AgNiVO4 (Pnma)

The starting structure is that of AgCuVO4 (Pnma), with Cu replaced by Ni.

VASP relaxed the atoms and the lattice in PBE+U, with PBE PAW potentials (O, V_pv, Ni_pv, Ag), a 520 eV cutoff, Gaussian smearing of 0.05 eV, U = 3.25 eV on V d, U = 6.2 eV on Ni d and 3×4×4 k-points along the computed cell's own vectors. r2SCAN was run once at that geometry, with no U, from the same starting spins. The spins are collinear and spin–orbit coupling is left out, so no moment has an orbital part. An atom's moment is the part within a sphere round it, so the atoms' moments needn't add up to the cell's. In a test, such moments on V to Ni lay typically 0.2 to 0.4 μB from measured ordered moments. In a test, a search of spin orders like the one below ended with antiparallel spins for three in four known antiferromagnets, and with parallel ones for seven in eight ferromagnets.

Computing times, on virtual CPUs of a shared Intel Xeon server
Method | k-points | Work | Runs | Total CPU time
PBE+U (VASP) | 3×4×4 | 1 cell of 28 atoms, relaxed | 12 | 14 h
r2SCAN (VASP) | 3×4×4 | 1 cell of 28 atoms, fixed geometry | 1 | 1.9 h
A total includes any relaxation, mostly from another method's geometry, and further runs for band edges, spin states, other properties or references, whose cells and meshes can differ.

The PBE+U formation energy is against the pure elements, each relaxed by the same method but with no U on V or Ni. It includes the fitted corrections of Wang et al. (2021) that the Materials Project uses: −0.687 eV for each O, −1.700 eV for each V and −2.541 eV for each Ni. In a test on known compounds, such values lay typically 0.05 eV per atom from measured enthalpies, and over 0.18 in one case of ten. It doesn't show whether the crystal is stable against other compounds.

The crystal is orthorhombic (Pnma). Its 28-atom cell in extended XYZ format, in Å:
28
Lattice="9.5056 0 0 0 6.7005 0 0 0 5.3601" pbc="T T T"
O 8.246 5.025 5.028
O 6.013 1.675 2.348
O 1.26 1.675 0.332
O 3.493 5.025 3.012
O 8.426 1.675 4.235
O 5.832 5.025 1.555
O 1.08 5.025 1.125
O 3.673 1.675 3.805
O 5.833 3.675 4.359
O 8.426 3.026 1.679
O 3.673 0.324 1.001
O 1.08 6.376 3.681
O 3.673 3.026 1.001
O 1.08 3.675 3.681
O 5.833 6.376 4.359
O 8.426 0.324 1.679
V 6.443 5.025 5.239
V 7.816 1.675 2.559
V 3.063 1.675 0.121
V 1.69 5.025 2.801
Ni 4.753 0 2.68
Ni 0 0 0
Ni 4.753 3.35 2.68
Ni 0 3.35 0
Ag 8.044 5.025 2.702
Ag 6.214 1.675 0.022
Ag 1.461 1.675 2.659
Ag 3.292 5.025 5.339

Spin moments in μB, in the same order of atoms:
PBE+U: 0.00 0.00 0.00 0.00 0.00 0.00 0.00 0.00 −0.01 0.01 0.01 −0.01 −0.01 0.01 0.01 −0.01 0.00 0.00 0.00 0.00 1.80 −1.80 −1.80 1.80 0.00 0.00 0.00 0.00
r2SCAN: 0.00 0.00 0.00 0.00 0.00 0.00 0.00 0.00 −0.02 0.02 0.02 −0.02 −0.02 0.02 0.02 −0.02 0.00 0.00 0.00 0.00 1.68 −1.68 −1.68 1.68 0.00 0.00 0.00 0.00

Property | Method and value
Net spin moment of the 28-atom cell | PBE+U gives 0.00 μB, r2SCAN gives 0.00 μB
Formation energy | PBE+U gives −1.606 eV/atom
Volume | PBE+U gives 12.19 Å³ per atom

In PBE+U the state given has antiparallel spins that cancel, and a gap at the computed k-points. Its spins started with sizes of 3 μB on Ni. The crystal was first relaxed from a start with parallel spins, and two other patterns of signs were then tried at that geometry. The lower lay 2 meV per atom of Ni below the first state, so it was relaxed in its turn and is the one given. The first had parallel spins, with a net moment of 8.00 μB for this cell. So small a difference leaves the true order open. The relaxation kept the symmetry of the atoms and their starting spins. Any distortions of under 0.02 Å were then averaged out.